Relaxed structures: Y2NiZn

In Y2NiZn, one Ni atom in 8 was replaced by Co, Cu or Pt. All runs used one cell of 32 atoms, in which the atoms and the lattice relaxed.

Y2NiZn (Fm-3m), relaxed in PBEsol:
{"group": "Fm-3m", "cell": {"a": 6.852}, "sites": [["Ni", "4a", 0, 0, 0], ["Y", "8c", 0.25, 0.25, 0.25], ["Zn", "4b", 0, 0, 0.5]]}

Y2NiZn (Fm-3m), relaxed in HSE06:
{"group": "Fm-3m", "cell": {"a": 6.962}, "sites": [["Ni", "4a", 0, 0, 0], ["Y", "8c", 0.25, 0.25, 0.25], ["Zn", "4b", 0, 0, 0.5]]}

Y2NiZn (Fm-3m), relaxed in HSE12s:
{"group": "Fm-3m", "cell": {"a": 6.976}, "sites": [["Ni", "4a", 0, 0, 0], ["Y", "8c", 0.25, 0.25, 0.25], ["Zn", "4b", 0, 0, 0.5]]}

Co substituting for Ni in Y2NiZn (Fm-3m), 1 in 8, relaxed in r2SCAN:
{"group": "Fm-3m", "cell": {"a": 13.847}, "sites": [["Co", "4a", 0, 0, 0], ["Ni", "4b", 0, 0, 0.5], ["Ni", "24d", 0, 0.25, 0.25], ["Y", "32f", 0.1242, 0.1242, 0.1242], ["Y", "32f", 0.125, 0.125, 0.375], ["Zn", "8c", 0.25, 0.25, 0.25], ["Zn", "24e", 0, 0, 0.2495]]}

Co substituting for Ni in Y2NiZn (Fm-3m), 1 in 8, relaxed in PBEsol:
{"group": "Fm-3m", "cell": {"a": 13.692}, "sites": [["Co", "4a", 0, 0, 0], ["Ni", "4b", 0, 0, 0.5], ["Ni", "24d", 0, 0.25, 0.25], ["Y", "32f", 0.1241, 0.1241, 0.1241], ["Y", "32f", 0.1251, 0.1251, 0.3749], ["Zn", "8c", 0.25, 0.25, 0.25], ["Zn", "24e", 0, 0, 0.2501]]}

Co substituting for Ni in Y2NiZn (Fm-3m), 1 in 8, relaxed in HSE06:
{"group": "Fm-3m", "cell": {"a": 13.905}, "sites": [["Co", "4a", 0, 0, 0], ["Ni", "4b", 0, 0, 0.5], ["Ni", "24d", 0, 0.25, 0.25], ["Y", "32f", 0.1242, 0.1242, 0.1242], ["Y", "32f", 0.125, 0.125, 0.375], ["Zn", "8c", 0.25, 0.25, 0.25], ["Zn", "24e", 0, 0, 0.249]]}

Cu substituting for Ni in Y2NiZn (Fm-3m), 1 in 8, relaxed in r2SCAN:
{"group": "Fm-3m", "cell": {"a": 13.882}, "sites": [["Cu", "4a", 0, 0, 0], ["Ni", "4b", 0, 0, 0.5], ["Ni", "24d", 0, 0.25, 0.25], ["Y", "32f", 0.1245, 0.1245, 0.3755], ["Y", "32f", 0.1263, 0.1263, 0.1263], ["Zn", "8c", 0.25, 0.25, 0.25], ["Zn", "24e", 0, 0, 0.2486]]}

Cu substituting for Ni in Y2NiZn (Fm-3m), 1 in 8, relaxed in PBEsol:
{"group": "Fm-3m", "cell": {"a": 13.726}, "sites": [["Cu", "4a", 0, 0, 0], ["Ni", "4b", 0, 0, 0.5], ["Ni", "24d", 0, 0.25, 0.25], ["Y", "32f", 0.1245, 0.1245, 0.3755], ["Y", "32f", 0.1263, 0.1263, 0.1263], ["Zn", "8c", 0.25, 0.25, 0.25], ["Zn", "24e", 0, 0, 0.2484]]}

Cu substituting for Ni in Y2NiZn (Fm-3m), 1 in 8, relaxed in HSE06:
{"group": "Fm-3m", "cell": {"a": 13.955}, "sites": [["Cu", "4a", 0, 0, 0], ["Ni", "4b", 0, 0, 0.5], ["Ni", "24d", 0, 0.25, 0.25], ["Y", "32f", 0.1244, 0.1244, 0.3756], ["Y", "32f", 0.1266, 0.1266, 0.1266], ["Zn", "8c", 0.25, 0.25, 0.25], ["Zn", "24e", 0, 0, 0.2481]]}

Pt substituting for Ni in Y2NiZn (Fm-3m), 1 in 8, relaxed in r2SCAN:
{"group": "Fm-3m", "cell": {"a": 13.886}, "sites": [["Ni", "4b", 0, 0, 0.5], ["Ni", "24d", 0, 0.25, 0.25], ["Pt", "4a", 0, 0, 0], ["Y", "32f", 0.1249, 0.1249, 0.3751], ["Y", "32f", 0.1258, 0.1258, 0.1258], ["Zn", "8c", 0.25, 0.25, 0.25], ["Zn", "24e", 0, 0, 0.2513]]}

Pt substituting for Ni in Y2NiZn (Fm-3m), 1 in 8, relaxed in PBEsol:
{"group": "Fm-3m", "cell": {"a": 13.732}, "sites": [["Ni", "4b", 0, 0, 0.5], ["Ni", "24d", 0, 0.25, 0.25], ["Pt", "4a", 0, 0, 0], ["Y", "32f", 0.1248, 0.1248, 0.3752], ["Y", "32f", 0.126, 0.126, 0.126], ["Zn", "8c", 0.25, 0.25, 0.25], ["Zn", "24e", 0, 0, 0.2507]]}

Pt substituting for Ni in Y2NiZn (Fm-3m), 1 in 8, relaxed in HSE06:
{"group": "Fm-3m", "cell": {"a": 13.948}, "sites": [["Ni", "4b", 0, 0, 0.5], ["Ni", "24d", 0, 0.25, 0.25], ["Pt", "4a", 0, 0, 0], ["Y", "32f", 0.125, 0.125, 0.375], ["Y", "32f", 0.1257, 0.1257, 0.1257], ["Zn", "8c", 0.25, 0.25, 0.25], ["Zn", "24e", 0, 0, 0.2508]]}

Pt substituting for Ni in Y2NiZn (Fm-3m), 1 in 8, relaxed in HSE12s:
{"group": "Fm-3m", "cell": {"a": 13.975}, "sites": [["Ni", "4b", 0, 0, 0.5], ["Ni", "24d", 0, 0.25, 0.25], ["Pt", "4a", 0, 0, 0], ["Y", "32f", 0.125, 0.125, 0.375], ["Y", "32f", 0.1256, 0.1256, 0.1256], ["Zn", "8c", 0.25, 0.25, 0.25], ["Zn", "24e", 0, 0, 0.2508]]}
